Tetragonal Mo3Rh2Cu3 from first principles

Mo3Rh2Cu3 was derived from Mo3Pt2Cu3 (P-4m2; itself made from Mo3Pt by substitution) by replacing Pt by Rh.

How was it computed?
The geometry is from r2SCAN (500 eV cutoff) under symmetry constraints. Values from the hybrid HSE06 follow a separate relaxation.

Computing times, on virtual CPUs of a shared AMD EPYC server
Method | k-points | One run
r2SCAN | 9×9×5 | 74 s on 1 CPU
r2SCAN+SOC | 9×9×5 | 99 s on 2 CPUs
HSE06 | 7×7×4 | 73 s on 4 CPUs
One run is the wall time to compute the 8-atom cell from scratch, at fixed geometry with those k-points, plus any analysis of its bands, orbitals and charges, which differs between methods.

The resistivity is only the part that phonons cause in a perfect, ordered crystal, by the Boltzmann equation with harmonic phonons and no thermal expansion. In tests, half of 74 compounds measured 1.1 to 2 times r2SCAN's value, or 1.2 to 2.1 times PBEsol's, in part from their defects. A quarter measured more, carbides often several times as much, and a few about a third less than was computed. The mean over directions is the inverse of the mean conductivity, and is near a polycrystal's value. HSE06 tends to make a metal's bands too wide and its moments too large, so a GGA is often nearer to measurement.

What does the calculation predict?
Formation energy (eV/atom): r2SCAN gives 0.076, HSE06 gives 0.097
Volume per atom (Å³): r2SCAN gives 13.72, HSE06 gives 13.69
Resistivity from phonons at 300 K (mean over directions), in μΩ cm: r2SCAN gives 32.9

It has no band gap in r2SCAN, and the states at the Fermi level are mainly Mo d and Rh d. It has none in HSE06 either.

What is known of its stability?
At 0 K, r2SCAN finds no imaginary vibration in a supercell of 144 atoms. In r2SCAN it is unstable against its elements.

Where are the atoms?
data_Mo3Rh2Cu3
_symmetry_space_group_name_H-M 'P-4m2'
_symmetry_Int_Tables_number 115
_cell_length_a 3.848
_cell_length_b 3.848
_cell_length_c 7.41
_cell_angle_alpha 90
_cell_angle_beta 90
_cell_angle_gamma 90
loop_
_atom_site_label
_atom_site_fract_x
_atom_site_fract_y
_atom_site_fract_z
Cu1 0.5 0 0.2554
Cu2 0.5 0.5 0.5
Mo1 0.5 0.5 0
Mo2 0 0.5 0.2483
Rh1 0 0 0
Rh2 0 0 0.5